Relaxed structures: LiLaO2

In LiLaO2, a fraction x of the La atoms was replaced by Sb. Every composition used one cell of 16 atoms with 4 of these sites, and the atoms and the lattice relaxed.

LiLaO2 (P4/nmm), relaxed in HSE06 (VASP):
{"group": "P4/nmm", "origin": 2, "cell": {"a": 3.531, "c": 9.267}, "sites": [["La", "2c", 0.25, 0.25, 0.6698], ["Li", "2a", 0.25, 0.75, 0], ["O", "2c", 0.25, 0.25, 0.3806], ["O", "2c", 0.25, 0.25, 0.899]]}

Li4La3SbO8 (I4mm), unstable to distortion according to a learned potential, relaxed in PBEsol (VASP):
{"group": "I4mm", "cell": {"a": 4.93, "c": 18.307}, "sites": [["La", "2a", 0, 0, 0.4133], ["La", "4b", 0, 0.5, 0.0842], ["Li", "8c", 0.2458, 0.2458, 0.2505], ["O", "2a", 0, 0, 0.068], ["O", "2a", 0, 0, 0.2971], ["O", "2a", 0, 0, 0.558], ["O", "2a", 0, 0, 0.8078], ["O", "4b", 0, 0.5, 0.201], ["O", "4b", 0, 0.5, 0.4347], ["Sb", "2a", 0, 0, 0.9144]]}

Li4La3SbO8 (I4mm), unstable to distortion according to a learned potential, relaxed in r2SCAN (VASP):
{"group": "I4mm", "cell": {"a": 4.952, "c": 18.426}, "sites": [["La", "2a", 0, 0, 0.4125], ["La", "4b", 0, 0.5, 0.0852], ["Li", "8c", 0.245, 0.245, 0.2505], ["O", "2a", 0, 0, 0.0707], ["O", "2a", 0, 0, 0.2965], ["O", "2a", 0, 0, 0.5584], ["O", "2a", 0, 0, 0.8077], ["O", "4b", 0, 0.5, 0.2018], ["O", "4b", 0, 0.5, 0.4328], ["Sb", "2a", 0, 0, 0.9125]]}

Li2LaSbO4 (Imma), unstable to distortion according to a learned potential, relaxed in PBEsol (VASP):
{"group": "Imma", "cell": {"a": 4.847, "b": 4.902, "c": 18.316}, "sites": [["La", "4e", 0, 0.25, 0.3367], ["Li", "8f", 0.2417, 0, 0.5], ["O", "4e", 0, 0.25, 0.1831], ["O", "4e", 0, 0.25, 0.4535], ["O", "4e", 0, 0.25, 0.6698], ["O", "4e", 0, 0.25, 0.9451], ["Sb", "4e", 0, 0.25, 0.8389]]}

Li2LaSbO4 (Imma), unstable to distortion according to a learned potential, relaxed in r2SCAN (VASP):
{"group": "Imma", "cell": {"a": 4.859, "b": 4.926, "c": 18.448}, "sites": [["La", "4e", 0, 0.25, 0.1624], ["Li", "8f", 0.2402, 0, 0], ["O", "4e", 0, 0.25, 0.0458], ["O", "4e", 0, 0.25, 0.3193], ["O", "4e", 0, 0.25, 0.5542], ["O", "4e", 0, 0.25, 0.8345], ["Sb", "4e", 0, 0.25, 0.6587]]}

Li4LaSb3O8 (I4mm), unstable to distortion according to a learned potential, relaxed in PBEsol (VASP):
{"group": "I4mm", "cell": {"a": 4.8, "c": 18.488}, "sites": [["La", "2a", 0, 0, 0.4126], ["Li", "8c", 0.2457, 0.2457, 0.249], ["O", "2a", 0, 0, 0.0936], ["O", "2a", 0, 0, 0.2959], ["O", "2a", 0, 0, 0.5858], ["O", "2a", 0, 0, 0.7997], ["O", "4b", 0, 0.5, 0.198], ["O", "4b", 0, 0.5, 0.4141], ["Sb", "2a", 0, 0, 0.9046], ["Sb", "4b", 0, 0.5, 0.0937]]}

Li4LaSb3O8 (I4mm), unstable to distortion according to a learned potential, relaxed in r2SCAN (VASP):
{"group": "I4mm", "cell": {"a": 4.8, "c": 18.787}, "sites": [["La", "2a", 0, 0, 0.4103], ["Li", "8c", 0.2452, 0.2452, 0.2487], ["O", "2a", 0, 0, 0.1], ["O", "2a", 0, 0, 0.2948], ["O", "2a", 0, 0, 0.5938], ["O", "2a", 0, 0, 0.7982], ["O", "4b", 0, 0.5, 0.1986], ["O", "4b", 0, 0.5, 0.4081], ["Sb", "2a", 0, 0, 0.9005], ["Sb", "4b", 0, 0.5, 0.097]]}

LiSbO2 (P4/nmm), relaxed in HSE06 (VASP):
{"group": "P4/nmm", "origin": 2, "cell": {"a": 3.316, "c": 9.876}, "sites": [["Li", "2a", 0.25, 0.75, 0], ["O", "2c", 0.25, 0.25, 0.2787], ["O", "2c", 0.25, 0.25, 0.9046], ["Sb", "2c", 0.25, 0.25, 0.7108]]}
